Relaxed structures: Sn2GeSi7

Biaxial strain was applied to Sn2GeSi7 in the (0001) plane. Positive strain is tensile. The atoms and the rest of the lattice relaxed, so that the only stress is the imposed one.

Sn2GeSi7 (R3m), relaxed in PBEsol (VASP):
{"group": "R3m", "cell": {"a": 4.009, "c": 49.293}, "sites": [["Ge", "3a", 0, 0, 0.0948], ["Si", "3a", 0, 0, 0.3029], ["Si", "3a", 0, 0, 0.3507], ["Si", "3a", 0, 0, 0.5019], ["Si", "3a", 0, 0, 0.549], ["Si", "3a", 0, 0, 0.6984], ["Si", "3a", 0, 0, 0.7461], ["Si", "3a", 0, 0, 0.9553], ["Sn", "3a", 0, 0, 0.1483], ["Sn", "3a", 0, 0, 0.9027]]}

Sn2GeSi7 (R3m), relaxed in rev-vdW-DF2 (CP2K):
{"group": "R3m", "cell": {"a": 4.056, "c": 49.77}, "sites": [["Ge", "3a", 0, 0, 0.9052], ["Si", "3a", 0, 0, 0.0448], ["Si", "3a", 0, 0, 0.2541], ["Si", "3a", 0, 0, 0.3016], ["Si", "3a", 0, 0, 0.451], ["Si", "3a", 0, 0, 0.498], ["Si", "3a", 0, 0, 0.6494], ["Si", "3a", 0, 0, 0.697], ["Sn", "3a", 0, 0, 0.0976], ["Sn", "3a", 0, 0, 0.8513]]}

Sn2GeSi7 (R3m), -3% biaxial strain in the (0001) plane, relaxed in r2SCAN (VASP):
{"group": "R3m", "cell": {"a": 3.899, "c": 50.1}, "sites": [["Ge", "3a", 0, 0, 0.0951], ["Si", "3a", 0, 0, 0.3033], ["Si", "3a", 0, 0, 0.3504], ["Si", "3a", 0, 0, 0.5023], ["Si", "3a", 0, 0, 0.5485], ["Si", "3a", 0, 0, 0.6988], ["Si", "3a", 0, 0, 0.7458], ["Si", "3a", 0, 0, 0.9549], ["Sn", "3a", 0, 0, 0.1477], ["Sn", "3a", 0, 0, 0.9032]]}

Sn2GeSi7 (R3m), -3% biaxial strain in the (0001) plane, relaxed in PBEsol (VASP):
{"group": "R3m", "cell": {"a": 3.888, "c": 50.2}, "sites": [["Ge", "3a", 0, 0, 0.9051], ["Si", "3a", 0, 0, 0.0448], ["Si", "3a", 0, 0, 0.2544], ["Si", "3a", 0, 0, 0.3012], ["Si", "3a", 0, 0, 0.4516], ["Si", "3a", 0, 0, 0.4975], ["Si", "3a", 0, 0, 0.6496], ["Si", "3a", 0, 0, 0.6966], ["Sn", "3a", 0, 0, 0.0963], ["Sn", "3a", 0, 0, 0.8527]]}

Sn2GeSi7 (R3m), -3% biaxial strain in the (0001) plane, relaxed in rev-vdW-DF2 (CP2K):
{"group": "R3m", "cell": {"a": 3.935, "c": 50.471}, "sites": [["Ge", "3a", 0, 0, 0.9051], ["Si", "3a", 0, 0, 0.0448], ["Si", "3a", 0, 0, 0.2546], ["Si", "3a", 0, 0, 0.3014], ["Si", "3a", 0, 0, 0.4514], ["Si", "3a", 0, 0, 0.4975], ["Si", "3a", 0, 0, 0.6497], ["Si", "3a", 0, 0, 0.6966], ["Sn", "3a", 0, 0, 0.0968], ["Sn", "3a", 0, 0, 0.852]]}

Sn2GeSi7 (R3m), -1.5% biaxial strain in the (0001) plane, relaxed in r2SCAN (VASP):
{"group": "R3m", "cell": {"a": 3.96, "c": 49.708}, "sites": [["Ge", "3a", 0, 0, 0.9049], ["Si", "3a", 0, 0, 0.045], ["Si", "3a", 0, 0, 0.254], ["Si", "3a", 0, 0, 0.3013], ["Si", "3a", 0, 0, 0.4513], ["Si", "3a", 0, 0, 0.4979], ["Si", "3a", 0, 0, 0.6495], ["Si", "3a", 0, 0, 0.697], ["Sn", "3a", 0, 0, 0.0973], ["Sn", "3a", 0, 0, 0.8518]]}

Sn2GeSi7 (R3m), -1.5% biaxial strain in the (0001) plane, relaxed in PBEsol (VASP):
{"group": "R3m", "cell": {"a": 3.948, "c": 49.668}, "sites": [["Ge", "3a", 0, 0, 0.0948], ["Si", "3a", 0, 0, 0.3031], ["Si", "3a", 0, 0, 0.3506], ["Si", "3a", 0, 0, 0.5021], ["Si", "3a", 0, 0, 0.5488], ["Si", "3a", 0, 0, 0.6985], ["Si", "3a", 0, 0, 0.7458], ["Si", "3a", 0, 0, 0.9553], ["Sn", "3a", 0, 0, 0.1478], ["Sn", "3a", 0, 0, 0.9032]]}

Sn2GeSi7 (R3m), -1.5% biaxial strain in the (0001) plane, relaxed in rev-vdW-DF2 (CP2K):
{"group": "R3m", "cell": {"a": 3.995, "c": 50.085}, "sites": [["Ge", "3a", 0, 0, 0.0949], ["Si", "3a", 0, 0, 0.3032], ["Si", "3a", 0, 0, 0.3505], ["Si", "3a", 0, 0, 0.5022], ["Si", "3a", 0, 0, 0.5488], ["Si", "3a", 0, 0, 0.6985], ["Si", "3a", 0, 0, 0.7456], ["Si", "3a", 0, 0, 0.9552], ["Sn", "3a", 0, 0, 0.1484], ["Sn", "3a", 0, 0, 0.9027]]}

Sn2GeSi7 (R3m), +1.5% biaxial strain in the (0001) plane, relaxed in r2SCAN (VASP):
{"group": "R3m", "cell": {"a": 4.08, "c": 49.104}, "sites": [["Ge", "3a", 0, 0, 0.905], ["Si", "3a", 0, 0, 0.045], ["Si", "3a", 0, 0, 0.2535], ["Si", "3a", 0, 0, 0.3015], ["Si", "3a", 0, 0, 0.4508], ["Si", "3a", 0, 0, 0.4983], ["Si", "3a", 0, 0, 0.6493], ["Si", "3a", 0, 0, 0.6973], ["Sn", "3a", 0, 0, 0.0981], ["Sn", "3a", 0, 0, 0.851]]}

Sn2GeSi7 (R3m), +1.5% biaxial strain in the (0001) plane, relaxed in PBEsol (VASP):
{"group": "R3m", "cell": {"a": 4.069, "c": 48.969}, "sites": [["Ge", "3a", 0, 0, 0.0947], ["Si", "3a", 0, 0, 0.3027], ["Si", "3a", 0, 0, 0.3509], ["Si", "3a", 0, 0, 0.5017], ["Si", "3a", 0, 0, 0.5492], ["Si", "3a", 0, 0, 0.6983], ["Si", "3a", 0, 0, 0.7463], ["Si", "3a", 0, 0, 0.9553], ["Sn", "3a", 0, 0, 0.1487], ["Sn", "3a", 0, 0, 0.9023]]}

Sn2GeSi7 (R3m), +1.5% biaxial strain in the (0001) plane, relaxed in rev-vdW-DF2 (CP2K):
{"group": "R3m", "cell": {"a": 4.117, "c": 49.494}, "sites": [["Ge", "3a", 0, 0, 0.0947], ["Si", "3a", 0, 0, 0.3028], ["Si", "3a", 0, 0, 0.3507], ["Si", "3a", 0, 0, 0.5018], ["Si", "3a", 0, 0, 0.5492], ["Si", "3a", 0, 0, 0.6983], ["Si", "3a", 0, 0, 0.7461], ["Si", "3a", 0, 0, 0.9553], ["Sn", "3a", 0, 0, 0.1491], ["Sn", "3a", 0, 0, 0.902]]}

Sn2GeSi7 (R3m), +3% biaxial strain in the (0001) plane, relaxed in r2SCAN (VASP):
{"group": "R3m", "cell": {"a": 4.141, "c": 48.833}, "sites": [["Ge", "3a", 0, 0, 0.0949], ["Si", "3a", 0, 0, 0.3025], ["Si", "3a", 0, 0, 0.3508], ["Si", "3a", 0, 0, 0.5015], ["Si", "3a", 0, 0, 0.5493], ["Si", "3a", 0, 0, 0.6984], ["Si", "3a", 0, 0, 0.7466], ["Si", "3a", 0, 0, 0.955], ["Sn", "3a", 0, 0, 0.1493], ["Sn", "3a", 0, 0, 0.9016]]}

Sn2GeSi7 (R3m), +3% biaxial strain in the (0001) plane, relaxed in PBEsol (VASP):
{"group": "R3m", "cell": {"a": 4.129, "c": 48.671}, "sites": [["Ge", "3a", 0, 0, 0.9053], ["Si", "3a", 0, 0, 0.0447], ["Si", "3a", 0, 0, 0.2534], ["Si", "3a", 0, 0, 0.3018], ["Si", "3a", 0, 0, 0.4506], ["Si", "3a", 0, 0, 0.4985], ["Si", "3a", 0, 0, 0.649], ["Si", "3a", 0, 0, 0.6975], ["Sn", "3a", 0, 0, 0.0981], ["Sn", "3a", 0, 0, 0.8509]]}

Sn2GeSi7 (R3m), +3% biaxial strain in the (0001) plane, relaxed in SCAN (VASP):
{"group": "R3m", "cell": {"a": 4.129, "c": 48.728}, "sites": [["Ge", "3a", 0, 0, 0.095], ["Si", "3a", 0, 0, 0.3025], ["Si", "3a", 0, 0, 0.3508], ["Si", "3a", 0, 0, 0.5015], ["Si", "3a", 0, 0, 0.5492], ["Si", "3a", 0, 0, 0.6984], ["Si", "3a", 0, 0, 0.7467], ["Si", "3a", 0, 0, 0.955], ["Sn", "3a", 0, 0, 0.1493], ["Sn", "3a", 0, 0, 0.9017]]}

Sn2GeSi7 (R3m), +3% biaxial strain in the (0001) plane, relaxed in rev-vdW-DF2 (CP2K):
{"group": "R3m", "cell": {"a": 4.178, "c": 49.236}, "sites": [["Ge", "3a", 0, 0, 0.0947], ["Si", "3a", 0, 0, 0.3027], ["Si", "3a", 0, 0, 0.3508], ["Si", "3a", 0, 0, 0.5016], ["Si", "3a", 0, 0, 0.5494], ["Si", "3a", 0, 0, 0.6982], ["Si", "3a", 0, 0, 0.7462], ["Si", "3a", 0, 0, 0.9553], ["Sn", "3a", 0, 0, 0.1494], ["Sn", "3a", 0, 0, 0.9017]]}

Sn2GeSi7 (R3m), +3% biaxial strain in the (0001) plane, other dimensions held, relaxed in r2SCAN (VASP):
{"group": "R3m", "cell": {"a": 4.141, "c": 49.404}, "sites": [["Ge", "3a", 0, 0, 0.095], ["Si", "3a", 0, 0, 0.3026], ["Si", "3a", 0, 0, 0.3507], ["Si", "3a", 0, 0, 0.5016], ["Si", "3a", 0, 0, 0.5492], ["Si", "3a", 0, 0, 0.6985], ["Si", "3a", 0, 0, 0.7465], ["Si", "3a", 0, 0, 0.9549], ["Sn", "3a", 0, 0, 0.1492], ["Sn", "3a", 0, 0, 0.9017]]}

Sn2GeSi7 (R3m), +3% biaxial strain in the (0001) plane, other dimensions held, relaxed in PBEsol (VASP):
{"group": "R3m", "cell": {"a": 4.129, "c": 49.29}, "sites": [["Ge", "3a", 0, 0, 0.9052], ["Si", "3a", 0, 0, 0.0449], ["Si", "3a", 0, 0, 0.2536], ["Si", "3a", 0, 0, 0.3017], ["Si", "3a", 0, 0, 0.4507], ["Si", "3a", 0, 0, 0.4984], ["Si", "3a", 0, 0, 0.6492], ["Si", "3a", 0, 0, 0.6974], ["Sn", "3a", 0, 0, 0.0981], ["Sn", "3a", 0, 0, 0.851]]}

Sn2GeSi7 (R3m), +3% biaxial strain in the (0001) plane, other dimensions held, relaxed in rev-vdW-DF2 (CP2K):
{"group": "R3m", "cell": {"a": 4.178, "c": 49.767}, "sites": [["Ge", "3a", 0, 0, 0.0947], ["Si", "3a", 0, 0, 0.3028], ["Si", "3a", 0, 0, 0.3507], ["Si", "3a", 0, 0, 0.5018], ["Si", "3a", 0, 0, 0.5493], ["Si", "3a", 0, 0, 0.6983], ["Si", "3a", 0, 0, 0.7461], ["Si", "3a", 0, 0, 0.9552], ["Sn", "3a", 0, 0, 0.1493], ["Sn", "3a", 0, 0, 0.9018]]}
